Relaxed structures: Al2Ti2O7

In Al2Ti2O7, every Al atom was replaced by Sc or V. Each began in the structure of Al2Ti2O7, and the atoms and the lattice relaxed within its symmetry.

Al2Ti2O7 (Fd-3m), unstable to distortion according to a learned potential, relaxed in HSE06 (VASP):
{"group": "Fd-3m", "origin": 2, "cell": {"a": 9.486}, "sites": [["Al", "16c", 0, 0, 0], ["O", "8a", 0.125, 0.125, 0.125], ["O", "48f", 0.0968, 0.375, 0.875], ["Ti", "16d", 0, 0, 0.5]]}

Al2Ti2O7 (Fd-3m), unstable to distortion according to a learned potential, relaxed in PBEsol (Quantum ESPRESSO):
{"group": "Fd-3m", "origin": 2, "cell": {"a": 9.482}, "sites": [["Al", "16c", 0, 0, 0], ["O", "8a", 0.125, 0.125, 0.125], ["O", "48f", 0.0981, 0.375, 0.875], ["Ti", "16d", 0, 0, 0.5]]}

Al2Ti2O7 (Fd-3m), unstable to distortion according to a learned potential, relaxed in r2SCAN (VASP):
{"group": "Fd-3m", "origin": 2, "cell": {"a": 9.511}, "sites": [["Al", "16c", 0, 0, 0], ["O", "8a", 0.125, 0.125, 0.125], ["O", "48f", 0.098, 0.375, 0.875], ["Ti", "16d", 0, 0, 0.5]]}

Al2Ti2O7 (Fd-3m), unstable to distortion according to a learned potential, relaxed in N12 (VASP):
{"group": "Fd-3m", "origin": 2, "cell": {"a": 9.442}, "sites": [["Al", "16c", 0, 0, 0], ["O", "8a", 0.125, 0.125, 0.125], ["O", "48f", 0.0986, 0.375, 0.875], ["Ti", "16d", 0, 0, 0.5]]}

Sc2Ti2O7 (Fd-3m), unstable to distortion according to a learned potential, relaxed in HSE06 (VASP):
{"group": "Fd-3m", "origin": 2, "cell": {"a": 9.788}, "sites": [["O", "8a", 0.125, 0.125, 0.125], ["O", "48f", 0.0865, 0.375, 0.875], ["Sc", "16c", 0, 0, 0], ["Ti", "16d", 0, 0, 0.5]]}

Sc2Ti2O7 (Fd-3m), unstable to distortion according to a learned potential, relaxed in PBEsol (Quantum ESPRESSO):
{"group": "Fd-3m", "origin": 2, "cell": {"a": 9.748}, "sites": [["O", "8a", 0.125, 0.125, 0.125], ["O", "48f", 0.0881, 0.375, 0.875], ["Sc", "16c", 0, 0, 0], ["Ti", "16d", 0, 0, 0.5]]}

Sc2Ti2O7 (Fd-3m), unstable to distortion according to a learned potential, relaxed in N12 (VASP):
{"group": "Fd-3m", "origin": 2, "cell": {"a": 9.727}, "sites": [["O", "8a", 0.125, 0.125, 0.125], ["O", "48f", 0.088, 0.375, 0.875], ["Sc", "16c", 0, 0, 0], ["Ti", "16d", 0, 0, 0.5]]}

V2Ti2O7 (Fd-3m), spin-polarized, unstable to distortion according to a learned potential, relaxed in PBEsol (Quantum ESPRESSO):
{"group": "Fd-3m", "origin": 2, "cell": {"a": 9.514}, "sites": [["O", "8a", 0.125, 0.125, 0.125], ["O", "48f", 0.1006, 0.375, 0.875], ["Ti", "16d", 0, 0, 0.5], ["V", "16c", 0, 0, 0]]}

V2Ti2O7 (Fd-3m), spin-polarized, unstable to distortion according to a learned potential, relaxed in r2SCAN (VASP):
{"group": "Fd-3m", "origin": 2, "cell": {"a": 9.634}, "sites": [["O", "8a", 0.125, 0.125, 0.125], ["O", "48f", 0.0939, 0.375, 0.875], ["Ti", "16d", 0, 0, 0.5], ["V", "16c", 0, 0, 0]]}

V2Ti2O7 (Fd-3m), spin-polarized, unstable to distortion according to a learned potential, relaxed in N12 (VASP):
{"group": "Fd-3m", "origin": 2, "cell": {"a": 9.534}, "sites": [["O", "8a", 0.125, 0.125, 0.125], ["O", "48f", 0.0956, 0.375, 0.875], ["Ti", "16d", 0, 0, 0.5], ["V", "16c", 0, 0, 0]]}

V2Ti2O7 (Fd-3m), held on the lattice of Al2Ti2O7, spin-polarized, relaxed in HSE06 (VASP):
{"group": "Fd-3m", "origin": 2, "cell": {"a": 9.486}, "sites": [["O", "8a", 0.125, 0.125, 0.125], ["O", "48f", 0.0946, 0.375, 0.875], ["Ti", "16d", 0, 0, 0.5], ["V", "16c", 0, 0, 0]]}

V2Ti2O7 (Fd-3m), held on the lattice of Al2Ti2O7, spin-polarized, relaxed in PBEsol (Quantum ESPRESSO):
{"group": "Fd-3m", "origin": 2, "cell": {"a": 9.482}, "sites": [["O", "8a", 0.125, 0.125, 0.125], ["O", "48f", 0.102, 0.375, 0.875], ["Ti", "16d", 0, 0, 0.5], ["V", "16c", 0, 0, 0]]}

V2Ti2O7 (Fd-3m), held on the lattice of Al2Ti2O7, spin-polarized, relaxed in r2SCAN (VASP):
{"group": "Fd-3m", "origin": 2, "cell": {"a": 9.511}, "sites": [["O", "8a", 0.125, 0.125, 0.125], ["O", "48f", 0.0956, 0.375, 0.875], ["Ti", "16d", 0, 0, 0.5], ["V", "16c", 0, 0, 0]]}

V2Ti2O7 (Fd-3m), held on the lattice of Al2Ti2O7, spin-polarized, relaxed in N12 (VASP):
{"group": "Fd-3m", "origin": 2, "cell": {"a": 9.442}, "sites": [["O", "8a", 0.125, 0.125, 0.125], ["O", "48f", 0.0988, 0.375, 0.875], ["Ti", "16d", 0, 0, 0.5], ["V", "16c", 0, 0, 0]]}
